Pt6S7O (R32)

This crystal was modelled from Pt3O4 (Pm-3n) by replacing 87.5% of the O by S in an ordered pattern.

VASP relaxed the cell in r2SCAN, with PBE PAW potentials (O, S, Pt), a 520 eV cutoff, Gaussian smearing of 0.1 eV. A copy was also relaxed with the machine-learned potential SevenNet-l3i5.

Computing times, on virtual CPUs of a shared Intel Xeon server
Method | k-points | One run
r2SCAN (VASP) | 6×6×6 | 3.2 min on 6 CPUs
r2SCAN-L (VASP) | 6×6×6 | 4.8 min on 4 CPUs
SevenNet-l3i5 | n/a | 1 s on 1 CPU
One run is the wall time to compute the 14-atom cell from scratch, at fixed geometry with those k-points, plus any analysis of its bands, orbitals and charges, which differs between methods.

A machine-learned potential finds that this structure, once disturbed, distorts and gains at least 25 meV per atom. The formation energy's elemental references include the S8 molecule. The density of states is a broadened average over interpolated bands, and can be 20% or more from the value at the Fermi level itself.

data_Pt6S7O
_symmetry_space_group_name_H-M 'R32'
_symmetry_Int_Tables_number 155
_cell_length_a 8.96
_cell_length_b 8.96
_cell_length_c 11.287
_cell_angle_alpha 90
_cell_angle_beta 90
_cell_angle_gamma 120
loop_
_atom_site_label
_atom_site_fract_x
_atom_site_fract_y
_atom_site_fract_z
S1 0 0.4966 0.5
S2 0 0.4905 0
S3 0 0 0.5
O1 0 0 0
Pt1 0 0.2337 0
Pt2 0 0.7482 0.5

Formation energy (eV/atom): r2SCAN gives −0.208, SevenNet-l3i5 gives −0.159
Volume per atom (Å³): r2SCAN gives 18.69, SevenNet-l3i5 gives 19.32
Density of states within 0.4 eV of E_F (states/eV per atom): r2SCAN gives 0.95

It has no band gap in r2SCAN, and the states at the Fermi level are mainly Pt d and S p.

At 0 K, SevenNet-l3i5 finds it unstable, with imaginary vibration at the zone centre (down to 136i cm⁻¹).